Relaxed structures: Cr4FeIr4

In Cr4FeIr4, every Fe atom was replaced by Mn or Ru. Each began in the structure of Cr4FeIr4, and the atoms and the lattice relaxed within its symmetry.

Cr4FeIr4 (Imm2), relaxed in PBEsol:
{"group": "Imm2", "cell": {"a": 3.651, "b": 7.804, "c": 7.876}, "sites": [["Cr", "2a", 0, 0, 0.3372], ["Cr", "2a", 0, 0, 0.9939], ["Cr", "4d", 0, 0.3411, 0.0044], ["Fe", "2a", 0, 0, 0.6595], ["Ir", "4d", 0, 0.3331, 0.3345], ["Ir", "4d", 0, 0.334, 0.6659]]}

Cr4FeIr4 (Imm2), relaxed in HSE06 (doubtful: the cells may differ in a second way, such as a distortion that only some of them made, so their differences needn't come from the stated change):
{"group": "Imm2", "cell": {"a": 3.618, "b": 7.811, "c": 7.965}, "sites": [["Cr", "2a", 0, 0, 0.3155], ["Cr", "2a", 0, 0, 0.9876], ["Cr", "4d", 0, 0.365, 0.0052], ["Fe", "2a", 0, 0, 0.6792], ["Ir", "4d", 0, 0.3274, 0.3395], ["Ir", "4d", 0, 0.3342, 0.6642]]}

MnCr4Ir4 (Imm2), spin-polarized, not the ground state, relaxed in PBEsol:
{"group": "Imm2", "cell": {"a": 3.669, "b": 7.81, "c": 7.915}, "sites": [["Cr", "2a", 0, 0, 0.3293], ["Cr", "2a", 0, 0, 0.9971], ["Cr", "4d", 0, 0.3424, 0.001], ["Ir", "4d", 0, 0.3314, 0.3365], ["Ir", "4d", 0, 0.3333, 0.6653], ["Mn", "2a", 0, 0, 0.6681]]}

Cr4RuIr4 (Imm2), relaxed in PBEsol:
{"group": "Imm2", "cell": {"a": 3.689, "b": 7.908, "c": 7.922}, "sites": [["Cr", "2a", 0, 0, 0.3348], ["Cr", "2a", 0, 0, 0.9991], ["Cr", "4d", 0, 0.3325, 0.0016], ["Ir", "4d", 0, 0.331, 0.3373], ["Ir", "4d", 0, 0.3361, 0.6676], ["Ru", "2a", 0, 0, 0.653]]}

Cr4RuIr4 (Imm2), relaxed in HSE06 (doubtful: the cells may differ in a second way, such as a distortion that only some of them made, so their differences needn't come from the stated change):
{"group": "Imm2", "cell": {"a": 3.709, "b": 7.976, "c": 7.83}, "sites": [["Cr", "2a", 0, 0, 0.0065], ["Cr", "2a", 0, 0, 0.3455], ["Cr", "4d", 0, 0.3103, 0.0013], ["Ir", "4d", 0, 0.334, 0.3343], ["Ir", "4d", 0, 0.3366, 0.6714], ["Ru", "2a", 0, 0, 0.6342]]}
